Relaxed structures: WMo3S8

Biaxial strain was applied to WMo3S8 in the (010) plane. Positive strain is tensile. Indices refer to the conventional cell of the ordered crystal (Imm2). On the hexagonal axes of the simpler crystal in which Mo and W aren't told apart, (010) is of the type {0001}. The atoms and the rest of the lattice relaxed, so that the only stress is the imposed one.

WMo3S8 (Imm2), -2% biaxial strain in the (010) plane, relaxed in PBE+D3(BJ) (VASP):
{"group": "Imm2", "cell": {"a": 3.087, "b": 24.33, "c": 5.347}, "sites": [["Mo", "2a", 0, 0, 0.6676], ["Mo", "4d", 0, 0.25, 0.3331], ["S", "4d", 0, 0.0655, 0.3339], ["S", "4d", 0, 0.1848, 0.6665], ["S", "4d", 0, 0.3152, 0.6664], ["S", "4d", 0, 0.4345, 0.3332], ["W", "2b", 0, 0.5, 0.666]]}

WMo3S8 (Imm2), -1% biaxial strain in the (010) plane, relaxed in PBE+D3(BJ) (VASP):
{"group": "Imm2", "cell": {"a": 3.118, "b": 24.249, "c": 5.401}, "sites": [["Mo", "2a", 0, 0, 0.6676], ["Mo", "4d", 0, 0.25, 0.3332], ["S", "4d", 0, 0.0652, 0.3337], ["S", "4d", 0, 0.185, 0.6666], ["S", "4d", 0, 0.315, 0.6665], ["S", "4d", 0, 0.4348, 0.3333], ["W", "2b", 0, 0.5, 0.6659]]}

WMo3S8 (Imm2), +2% biaxial strain in the (010) plane, relaxed in PBE+D3(BJ) (VASP):
{"group": "Imm2", "cell": {"a": 3.213, "b": 24.01, "c": 5.565}, "sites": [["Mo", "2a", 0, 0, 0.6678], ["Mo", "4d", 0, 0.25, 0.3333], ["S", "4d", 0, 0.0645, 0.3331], ["S", "4d", 0, 0.1857, 0.6667], ["S", "4d", 0, 0.3143, 0.6665], ["S", "4d", 0, 0.4355, 0.3337], ["W", "2b", 0, 0.5, 0.6656]]}

WMo3S8 (Imm2), +2% biaxial strain in the (010) plane, other dimensions held, relaxed in PBE+D3(BJ) (VASP):
{"group": "Imm2", "cell": {"a": 3.213, "b": 24.166, "c": 5.565}, "sites": [["Mo", "2a", 0, 0, 0.6678], ["Mo", "4d", 0, 0.25, 0.3332], ["S", "4d", 0, 0.0641, 0.3332], ["S", "4d", 0, 0.1861, 0.6666], ["S", "4d", 0, 0.3139, 0.6665], ["S", "4d", 0, 0.4359, 0.3338], ["W", "2b", 0, 0.5, 0.6657]]}
